Hexagonal GdNiAl9 from first principles

The starting structure is that of CaNiAl9 (P63/mmc), with Ca replaced by Gd.

VASP relaxed the atoms and the lattice in PBE+U, with PBE PAW potentials (Al, Ni_pv, Gd), a 520 eV cutoff, Gaussian smearing of 0.1 eV, U = 6 eV on Gd f and 4×4×3 k-points along the computed cell's own vectors. The spins are collinear and spin–orbit coupling is left out, so no moment has an orbital part. An atom's moment is the part within a sphere round it, so the atoms' moments needn't add up to the cell's. In a test, a search of spin orders like the one below ended with antiparallel spins for three in four known antiferromagnets, and with parallel ones for seven in eight ferromagnets.

Computing times, on virtual CPUs of a shared Intel Xeon server
Method | k-points | Work | Runs | Total CPU time
PBE+U (VASP) | 4×4×3 | 1 cell of 22 atoms, relaxed | 4 | 1.8 h
A total includes any relaxation, mostly from another method's geometry, and further runs for band edges, spin states, other properties or references, whose cells and meshes can differ.

The PBE+U formation energy is against the pure elements, each relaxed by the same method, and has no fitted corrections. In a test on known compounds, such values lay typically 0.05 eV per atom from measured enthalpies, and over 0.18 in one case of ten. It doesn't show whether the crystal is stable against other compounds.

Property | Method and value
Net spin moment of the 22-atom cell | PBE+U gives 14.99 μB
Formation energy | PBE+U gives −0.250 eV/atom
Volume | PBE+U gives 17.60 Å³ per atom

In PBE+U the state given has parallel spins, and no gap or one of under 0.1 eV. Its spins started with sizes of 1.5 μB on Ni and 7 μB on Gd. The crystal was first relaxed from a start with the spin of Gd opposed to those of the 3d metals, and two other patterns of signs were then tried at that geometry. The first state is the one given. The nearest other had antiparallel spins that cancel, and lay 3 meV per atom of Gd above it. So small a difference leaves the true order open. The relaxation kept the symmetry of the atoms and their starting spins. Any distortions of under 0.02 Å were then averaged out.

The crystal is hexagonal, P63/mmc (No. 194), with a = 7.531 Å, c = 7.881 Å. These and the sites are of the conventional cell, and the computed one has 22 atoms.

Element | Site | Position | Spin moment in PBE+U (μB)
Al | 6h | 0.0495, 0.5248, 1/4 | 0.00
Al | 12k | 0.4140, 0.2070, 0.0172 | 0.00
Ni | 2d | 2/3, 1/3, 1/4 | 0.04
Gd | 2b | 0, 0, 1/4 | 6.98